CuAsS (P-3m1)

CuAsS was built from CuAsSe (P-3m1) by replacing Se by S.

r2SCAN: meta-GGA DFT (our DFT code), gave the structure
HSE06: hybrid DFT (our DFT code), relaxed for itself
PBEsol: plane-wave DFT (our DFT code), relaxed for itself
HISS+SOC: hybrid DFT (our DFT code), relaxed for itself

Computing times, on virtual CPUs of a shared AMD EPYC server
Method | k-points | One run
r2SCAN (our DFT code) | 12×12×4 | 66 s on 1 CPU
PBEsol (our DFT code) | 12×12×4 | 44 s on 1 CPU
r2SCAN+SOC (our DFT code) | 12×12×4 | 1.7 min on 2 CPUs
HSE06 (our DFT code) | 10×10×3 | 68 s on 4 CPUs
HISS+SOC (our DFT code) | 10×10×3 | 79 s on 16 CPUs
RPA@r2SCAN (VASP) | n/a | not given
One run is the wall time to compute the 6-atom cell from scratch, at fixed geometry with those k-points, plus any analysis of its bands, orbitals and charges, which differs between methods. The RPA's time for a cell covers about twenty starts of its program, on the primitive cell and several k-meshes, which count as one run.

The formation energy's elemental references include the S8 molecule. HSE06 tends to make a metal's bands too wide and its moments too large, so a GGA is often nearer to measurement. HISS+SOC tends to make a metal's bands too wide and its moments too large, so a GGA is often nearer to measurement. HISS is a doubly range-separated hybrid on PBE, with exact exchange only at middle range. The density of states is a broadened average over interpolated bands, and can be 20% or more from the value at the Fermi level itself.

The crystal is trigonal, P-3m1 (No. 164), with a = 3.758 Å, c = 9.428 Å. Its sites are Cu 2d (1/3, 2/3, 0.182); As 2d (1/3, 2/3, 0.432); S 2c (0, 0, 0.115).

At 0 K, r2SCAN finds no imaginary vibration at the zone centre. The RPA's numerical error is about 5 meV per atom in a crystal with a clear gap and 15 in one without, or at times three times that, so it doesn't resolve smaller differences. In RPA@r2SCAN (VASP), at the r2SCAN geometry, this crystal's formation energy from the elements is −0.177 eV/atom.

Property | Method and value
Formation energy (eV/atom) | r2SCAN gives −0.174, HSE06 gives −0.159, PBEsol gives −0.128
Volume per atom (Å³) | r2SCAN gives 19.22, HSE06 gives 19.54, PBEsol gives 18.80, HISS+SOC gives 19.30
Bulk modulus (GPa) | HSE06 gives 69, PBEsol gives 82
Density of states at E_F (states/eV per atom) | r2SCAN gives 0.27, HSE06 gives 0.21, PBEsol gives 0.27, HISS+SOC gives 0.18
Shear modulus (GPa) | PBEsol gives 24
Debye temperature from elasticity (K) | PBEsol gives 274
Highest phonon at Γ (cm⁻¹) | r2SCAN gives 364, HSE06 gives 451, PBEsol gives 352

It has no band gap in r2SCAN, and the states at the Fermi level are mainly As p and S p. It has none in HSE06 or HISS+SOC either.